Relaxed structures: Sc3Pt2Sn3

Films of Sc3Pt2Sn3 with (10-10) faces were cut to different thicknesses. Each has the bulk's composition, and bare surfaces. Indices refer to the conventional cell of the ordered crystal (P-62m). The in-plane lattice was held at the bulk's, and all atoms relaxed.

Sc3Pt2Sn3 (P-62m), relaxed in PBEsol:
{"group": "P-62m", "cell": {"a": 7.414, "c": 3.34}, "sites": [["Pt", "2c", "1/3", "2/3", 0], ["Sc", "3g", 0, 0.5985, 0.5], ["Sn", "3f", 0, 0.2478, 0]]}

The (10-10) surface of Sc3Pt2Sn3 (P-62m), 6.4 Å film, relaxed in r2SCAN:
8
Lattice="7.4415 0 0 0 3.4033 0 0 0 18.1613" pbc="T T F"
Sc 2.048 0 6.68
Sn 4.665 1.702 6.921
Pt 7.396 1.702 7.102
Sc 6.749 0 9.081
Sn 2.241 1.702 9.081
Pt 7.396 1.702 11.059
Sn 4.665 1.702 11.24
Sc 2.048 0 11.481

The (10-10) surface of Sc3Pt2Sn3 (P-62m), 6.4 Å film, relaxed in PBEsol:
8
Lattice="7.4135 0 0 0 3.341 0 0 0 18.1613" pbc="T T F"
Sc 2.055 0 6.673
Sn 4.65 1.671 7.014
Pt 7.39 1.671 7.107
Sc 6.694 0 9.081
Sn 2.183 1.671 9.081
Sn 4.65 1.671 11.147
Pt 7.39 1.671 11.055
Sc 2.055 0 11.488

The (10-10) surface of Sc3Pt2Sn3 (P-62m), 12.8 Å film, relaxed in r2SCAN:
16
Lattice="7.4415 0 0 0 3.4033 0 0 0 24.5819" pbc="T T F"
Sc 2.015 0 6.7
Pt 7.372 1.702 7.003
Sn 4.642 1.702 7.057
Sc 6.757 0 9.004
Sn 1.999 1.702 9.141
Sn 4.668 1.702 10.619
Pt 0.057 1.702 11.188
Sc 2.257 0 11.748
Sc 5.978 0 12.834
Pt 3.778 1.702 13.394
Sn 0.947 1.702 13.963
Sn 5.719 1.702 15.44
Sc 3.036 0 15.578
Sn 0.921 1.702 17.525
Pt 3.651 1.702 17.579
Sc 5.736 0 17.882

The (10-10) surface of Sc3Pt2Sn3 (P-62m), 12.8 Å film, relaxed in PBEsol:
16
Lattice="7.4135 0 0 0 3.341 0 0 0 24.5819" pbc="T T F"
Sc 2.014 0 6.716
Pt 7.353 1.67 7.026
Sn 4.621 1.67 7.15
Sc 6.73 0 9.026
Sn 1.987 1.671 9.153
Sn 4.647 1.671 10.618
Pt 0.053 1.671 11.198
Sc 2.248 0 11.744
Sc 5.955 0 12.838
Pt 3.76 1.671 13.384
Sn 0.94 1.671 13.964
Sn 5.693 1.671 15.429
Sc 3.024 0 15.556
Sn 0.915 1.67 17.432
Pt 3.646 1.67 17.556
Sc 5.721 0 17.866

The (10-10) surface of Sc3Pt2Sn3 (P-62m), 19.3 Å film, relaxed in r2SCAN:
24
Lattice="7.4415 0 0 0 3.4033 0 0 0 31.0025" pbc="T T F"
Sc 2 0 6.686
Sn 4.632 1.703 7.032
Pt 7.358 1.702 6.996
Sc 6.743 0 8.994
Sn 1.981 1.701 9.117
Sn 4.669 1.702 10.61
Pt 0.034 1.702 11.181
Sc 2.257 0 11.685
Sc 5.956 0 12.861
Pt 3.755 1.702 13.358
Sn 0.935 1.702 13.9
Sc 3.026 0 15.501
Sn 5.63 1.702 15.501
Sn 0.935 1.702 17.103
Pt 3.755 1.702 17.645
Sc 5.956 0 18.141
Sc 2.257 0 19.318
Pt 0.034 1.702 19.821
Sn 4.669 1.702 20.393
Sn 1.981 1.701 21.885
Sc 6.743 0 22.008
Sn 4.632 1.703 23.97
Pt 7.358 1.702 24.007
Sc 2 0 24.317

The (10-10) surface of Sc3Pt2Sn3 (P-62m), 19.3 Å film, relaxed in PBEsol:
24
Lattice="7.4135 0 0 0 3.341 0 0 0 31.0025" pbc="T T F"
Sc 1.999 0 6.716
Pt 7.338 1.67 7.031
Sn 4.61 1.668 7.136
Sc 6.72 0 9.03
Sn 1.972 1.673 9.144
Sn 4.649 1.67 10.622
Pt 0.032 1.671 11.205
Sc 2.252 0 11.699
Sc 5.934 0 12.878
Pt 3.739 1.671 13.368
Sn 0.927 1.671 13.913
Sc 3.008 0 15.501
Sn 5.613 1.671 15.501
Sn 0.927 1.671 17.089
Pt 3.739 1.671 17.635
Sc 5.934 0 18.124
Sc 2.252 0 19.303
Pt 0.032 1.671 19.798
Sn 4.649 1.67 20.38
Sn 1.972 1.673 21.859
Sc 6.72 0 21.972
Sn 4.61 1.668 23.866
Pt 7.338 1.67 23.972
Sc 1.999 0 24.287
